Relaxed structures: SiC

One point defect at a time was put into SiC: C vacancy; Li interstitial. The perfect cell has 54 atoms. Its lattice was held, and the atoms relaxed.

A neutral Li interstitial in SiC (F-43m), 54-atom cell, spin-polarized, relaxed in PBE (Quantum ESPRESSO):
{"group": "F-43m", "cell": {"a": 13.134}, "sites": [["C", "4a", 0, 0, 0], ["C", "16e", 0.1665, 0.1665, 0.6665], ["C", "16e", 0.1667, 0.1667, 0.3333], ["C", "24f", 0, 0, 0.3332], ["C", "48h", 0.0009, 0.1661, 0.1661], ["Li", "4d", 0.25, 0.25, 0.75], ["Si", "4c", 0.25, 0.25, 0.25], ["Si", "16e", 0.0829, 0.0829, 0.5829], ["Si", "16e", 0.0832, 0.0832, 0.9168], ["Si", "24g", 0.0773, 0.25, 0.75], ["Si", "48h", 0.0834, 0.0834, 0.2503]]}
